Relaxed structures: YF3

In YF3, a fraction x of the Y atoms was replaced by Al. Every composition used one cell of 16 atoms with 4 of these sites, and the atoms and the lattice relaxed.

Y3AlF12 (Im-3m), unstable to distortion according to a learned potential, relaxed in PBEsol (VASP):
{"group": "Im-3m", "cell": {"a": 8.355}, "sites": [["Al", "2a", 0, 0, 0], ["F", "12d", 0, 0.25, 0.5], ["F", "12e", 0, 0, 0.225], ["Y", "6b", 0, 0, 0.5]]}

Y3AlF12 (Im-3m), unstable to distortion according to a learned potential, relaxed in PBE (SIESTA):
{"group": "Im-3m", "cell": {"a": 8.456}, "sites": [["Al", "2a", 0, 0, 0], ["F", "12d", 0, 0.25, 0.5], ["F", "12e", 0, 0, 0.2261], ["Y", "6b", 0, 0, 0.5]]}

YAlF6 (P4/mmm), relaxed in r2SCAN (VASP):
{"group": "P4/mmm", "cell": {"a": 5.593, "c": 4.108}, "sites": [["Al", "1a", 0, 0, 0], ["F", "1b", 0, 0, 0.5], ["F", "1d", 0.5, 0.5, 0.5], ["F", "4j", 0.2244, 0.2244, 0], ["Y", "1c", 0.5, 0.5, 0]]}

YAlF6 (P4/mmm), relaxed in PBEsol (VASP):
{"group": "P4/mmm", "cell": {"a": 5.591, "c": 4.101}, "sites": [["Al", "1a", 0, 0, 0], ["F", "1b", 0, 0, 0.5], ["F", "1d", 0.5, 0.5, 0.5], ["F", "4j", 0.2256, 0.2256, 0], ["Y", "1c", 0.5, 0.5, 0]]}

YAlF6 (P4/mmm), relaxed in PBE (SIESTA):
{"group": "P4/mmm", "cell": {"a": 5.664, "c": 4.145}, "sites": [["Al", "1a", 0, 0, 0], ["F", "1b", 0, 0, 0.5], ["F", "1d", 0.5, 0.5, 0.5], ["F", "4j", 0.2265, 0.2265, 0], ["Y", "1c", 0.5, 0.5, 0]]}

YAl3F12 (Im-3m), relaxed in PBEsol (VASP):
{"group": "Im-3m", "cell": {"a": 7.628}, "sites": [["Al", "6b", 0, 0, 0.5], ["F", "12d", 0, 0.25, 0.5], ["F", "12e", 0, 0, 0.2742], ["Y", "2a", 0, 0, 0]]}

YAl3F12 (Im-3m), relaxed in PBE (SIESTA):
{"group": "Im-3m", "cell": {"a": 7.718}, "sites": [["Al", "6b", 0, 0, 0.5], ["F", "12d", 0, 0.25, 0.5], ["F", "12e", 0, 0, 0.2735], ["Y", "2a", 0, 0, 0]]}
